Crystal record: Ir2Cu (P4/mmm)

Ir2Cu was built from Al2Cu (P4/mmm) by replacing Al by Ir.

How was it computed?
PBEsol: plane-wave DFT (VASP), gave the structure
PET-OMat-S: machine-learned potential, relaxed for itself
r2SCAN: meta-GGA DFT (GPAW), at the PBEsol geometry

Computing times, on virtual CPUs of a shared server
Method | k-points | One run
PBEsol (VASP) | 9×9×13 | not given
r2SCAN (GPAW) | 9×9×13 | 2.9 min on 2 CPUs
PET-OMat-S | n/a | under 1 s on 1 CPU
One run is the wall time to compute the 3-atom cell from scratch, at fixed geometry with those k-points, plus any analysis of its bands, orbitals and charges, which differs between methods.

A machine-learned potential finds that this structure, once disturbed, distorts and gains at least 657 meV per atom. The density of states is a broadened average over interpolated bands, and can be 20% or more from the value at the Fermi level itself. PBEsol: This metal's shear constants change too much with the k-mesh or smearing to give.

Where are the atoms?
data_Ir2Cu
_symmetry_space_group_name_H-M 'P4/mmm'
_symmetry_Int_Tables_number 123
_cell_length_a 3.849
_cell_length_b 3.849
_cell_length_c 3.034
_cell_angle_alpha 90
_cell_angle_beta 90
_cell_angle_gamma 90
loop_
_atom_site_label
_atom_site_fract_x
_atom_site_fract_y
_atom_site_fract_z
Ir1 0 0.5 0.5
Cu1 0 0 0

What does the calculation predict?
Property | PBEsol | PET-OMat-S | r2SCAN
Formation energy (eV/atom) | 0.907 | 0.823 | n/a
Volume per atom (Å³) | 14.98 | 15.46 | n/a
Bulk modulus (GPa) | 225 | 211 | n/a
Density of states at E_F (states/eV per atom) | 1.40 | n/a | 1.25
Shear modulus (GPa) | n/a | 63 | n/a

It has no band gap in PBEsol, and the states at the Fermi level are mainly Ir d. Local-orbital PBE in the program CP2K has no result, as it relaxes the crystal to another structure.

What is known of its stability?
At 0 K, PBEsol in the program Quantum ESPRESSO finds it unstable, with imaginary vibration at the zone centre (down to 36i cm⁻¹). In PBEsol it is unstable against its elements.